Relaxed structures: Sr2ScBiO6

In Sr2ScBiO6, every Sr atom was replaced by Ca or Pb. Each began in the structure of Sr2ScBiO6, and the atoms and the lattice relaxed within its symmetry.

Sr2ScBiO6 (Fm-3m), unstable to distortion according to a learned potential, relaxed in HSE06 (VASP):
{"group": "Fm-3m", "cell": {"a": 8.236}, "sites": [["Bi", "4a", 0, 0, 0], ["O", "24e", 0, 0, 0.2493], ["Sc", "4b", 0, 0, 0.5], ["Sr", "8c", 0.25, 0.25, 0.25]]}

Sr2ScBiO6 (Fm-3m), unstable to distortion according to a learned potential, relaxed in PBEsol (ABINIT):
{"group": "Fm-3m", "cell": {"a": 8.229}, "sites": [["Bi", "4a", 0, 0, 0], ["O", "24e", 0, 0, 0.2516], ["Sc", "4b", 0, 0, 0.5], ["Sr", "8c", 0.25, 0.25, 0.25]]}

Sr2ScBiO6 (Fm-3m), unstable to distortion according to a learned potential, relaxed in r2SCAN (VASP):
{"group": "Fm-3m", "cell": {"a": 8.262}, "sites": [["Bi", "4a", 0, 0, 0], ["O", "24e", 0, 0, 0.2502], ["Sc", "4b", 0, 0, 0.5], ["Sr", "8c", 0.25, 0.25, 0.25]]}

Sr2ScBiO6 (Fm-3m), unstable to distortion according to a learned potential, relaxed in LDA (Quantum ESPRESSO):
{"group": "Fm-3m", "cell": {"a": 8.142}, "sites": [["Bi", "4a", 0, 0, 0], ["O", "24e", 0, 0, 0.2518], ["Sc", "4b", 0, 0, 0.5], ["Sr", "8c", 0.25, 0.25, 0.25]]}

Sr2ScBiO6 (Fm-3m), unstable to distortion according to a learned potential, relaxed in TM (VASP):
{"group": "Fm-3m", "cell": {"a": 8.28}, "sites": [["Bi", "4a", 0, 0, 0], ["O", "24e", 0, 0, 0.2507], ["Sc", "4b", 0, 0, 0.5], ["Sr", "8c", 0.25, 0.25, 0.25]]}

Sr2ScBiO6 (Fm-3m), unstable to distortion according to a learned potential, relaxed in HSEsol (VASP):
{"group": "Fm-3m", "cell": {"a": 8.169}, "sites": [["Bi", "4a", 0, 0, 0], ["O", "24e", 0, 0, 0.2496], ["Sc", "4b", 0, 0, 0.5], ["Sr", "8c", 0.25, 0.25, 0.25]]}

Ca2ScBiO6 (Fm-3m), unstable to distortion according to a learned potential, relaxed in PBEsol (ABINIT):
{"group": "Fm-3m", "cell": {"a": 8.152}, "sites": [["Bi", "4a", 0, 0, 0], ["Ca", "8c", 0.25, 0.25, 0.25], ["O", "24e", 0, 0, 0.2518], ["Sc", "4b", 0, 0, 0.5]]}

Ca2ScBiO6 (Fm-3m), unstable to distortion according to a learned potential, relaxed in r2SCAN (VASP):
{"group": "Fm-3m", "cell": {"a": 8.176}, "sites": [["Bi", "4a", 0, 0, 0], ["Ca", "8c", 0.25, 0.25, 0.25], ["O", "24e", 0, 0, 0.2504], ["Sc", "4b", 0, 0, 0.5]]}

Ca2ScBiO6 (Fm-3m), unstable to distortion according to a learned potential, relaxed in LDA (Quantum ESPRESSO):
{"group": "Fm-3m", "cell": {"a": 8.065}, "sites": [["Bi", "4a", 0, 0, 0], ["Ca", "8c", 0.25, 0.25, 0.25], ["O", "24e", 0, 0, 0.2519], ["Sc", "4b", 0, 0, 0.5]]}

Ca2ScBiO6 (Fm-3m), unstable to distortion according to a learned potential, relaxed in TM (VASP):
{"group": "Fm-3m", "cell": {"a": 8.197}, "sites": [["Bi", "4a", 0, 0, 0], ["Ca", "8c", 0.25, 0.25, 0.25], ["O", "24e", 0, 0, 0.2508], ["Sc", "4b", 0, 0, 0.5]]}

Ca2ScBiO6 (Fm-3m), unstable to distortion according to a learned potential, relaxed in HSEsol (VASP):
{"group": "Fm-3m", "cell": {"a": 8.091}, "sites": [["Bi", "4a", 0, 0, 0], ["Ca", "8c", 0.25, 0.25, 0.25], ["O", "24e", 0, 0, 0.2499], ["Sc", "4b", 0, 0, 0.5]]}

Pb2ScBiO6 (Fm-3m), unstable to distortion according to a learned potential, relaxed in HSE06 (VASP):
{"group": "Fm-3m", "cell": {"a": 8.26}, "sites": [["Bi", "4a", 0, 0, 0], ["O", "24e", 0, 0, 0.2491], ["Pb", "8c", 0.25, 0.25, 0.25], ["Sc", "4b", 0, 0, 0.5]]}

Pb2ScBiO6 (Fm-3m), unstable to distortion according to a learned potential, relaxed in r2SCAN (VASP):
{"group": "Fm-3m", "cell": {"a": 8.288}, "sites": [["Bi", "4a", 0, 0, 0], ["O", "24e", 0, 0, 0.2499], ["Pb", "8c", 0.25, 0.25, 0.25], ["Sc", "4b", 0, 0, 0.5]]}

Pb2ScBiO6 (Fm-3m), unstable to distortion according to a learned potential, relaxed in LDA (Quantum ESPRESSO):
{"group": "Fm-3m", "cell": {"a": 8.172}, "sites": [["Bi", "4a", 0, 0, 0], ["O", "24e", 0, 0, 0.2516], ["Pb", "8c", 0.25, 0.25, 0.25], ["Sc", "4b", 0, 0, 0.5]]}

Pb2ScBiO6 (Fm-3m), unstable to distortion according to a learned potential, relaxed in TM (VASP):
{"group": "Fm-3m", "cell": {"a": 8.299}, "sites": [["Bi", "4a", 0, 0, 0], ["O", "24e", 0, 0, 0.2505], ["Pb", "8c", 0.25, 0.25, 0.25], ["Sc", "4b", 0, 0, 0.5]]}

Pb2ScBiO6 (Fm-3m), unstable to distortion according to a learned potential, relaxed in HSEsol (VASP):
{"group": "Fm-3m", "cell": {"a": 8.191}, "sites": [["Bi", "4a", 0, 0, 0], ["O", "24e", 0, 0, 0.2494], ["Pb", "8c", 0.25, 0.25, 0.25], ["Sc", "4b", 0, 0, 0.5]]}

Ca2ScBiO6 (Fm-3m), held on the lattice of Sr2ScBiO6, relaxed in HSE06 (VASP):
{"group": "Fm-3m", "cell": {"a": 8.236}, "sites": [["Bi", "4a", 0, 0, 0], ["Ca", "8c", 0.25, 0.25, 0.25], ["O", "24e", 0, 0, 0.2492], ["Sc", "4b", 0, 0, 0.5]]}

Ca2ScBiO6 (Fm-3m), held on the lattice of Sr2ScBiO6, relaxed in PBEsol (ABINIT):
{"group": "Fm-3m", "cell": {"a": 8.229}, "sites": [["Bi", "4a", 0, 0, 0], ["Ca", "8c", 0.25, 0.25, 0.25], ["O", "24e", 0, 0, 0.2515], ["Sc", "4b", 0, 0, 0.5]]}

Ca2ScBiO6 (Fm-3m), held on the lattice of Sr2ScBiO6, relaxed in r2SCAN (VASP):
{"group": "Fm-3m", "cell": {"a": 8.262}, "sites": [["Bi", "4a", 0, 0, 0], ["Ca", "8c", 0.25, 0.25, 0.25], ["O", "24e", 0, 0, 0.2501], ["Sc", "4b", 0, 0, 0.5]]}

Ca2ScBiO6 (Fm-3m), held on the lattice of Sr2ScBiO6, relaxed in LDA (Quantum ESPRESSO):
{"group": "Fm-3m", "cell": {"a": 8.142}, "sites": [["Bi", "4a", 0, 0, 0], ["Ca", "8c", 0.25, 0.25, 0.25], ["O", "24e", 0, 0, 0.2517], ["Sc", "4b", 0, 0, 0.5]]}

Ca2ScBiO6 (Fm-3m), held on the lattice of Sr2ScBiO6, relaxed in TM (VASP):
{"group": "Fm-3m", "cell": {"a": 8.28}, "sites": [["Bi", "4a", 0, 0, 0], ["Ca", "8c", 0.25, 0.25, 0.25], ["O", "24e", 0, 0, 0.2506], ["Sc", "4b", 0, 0, 0.5]]}

Ca2ScBiO6 (Fm-3m), held on the lattice of Sr2ScBiO6, relaxed in HSEsol (VASP):
{"group": "Fm-3m", "cell": {"a": 8.17}, "sites": [["Bi", "4a", 0, 0, 0], ["Ca", "8c", 0.25, 0.25, 0.25], ["O", "24e", 0, 0, 0.2495], ["Sc", "4b", 0, 0, 0.5]]}
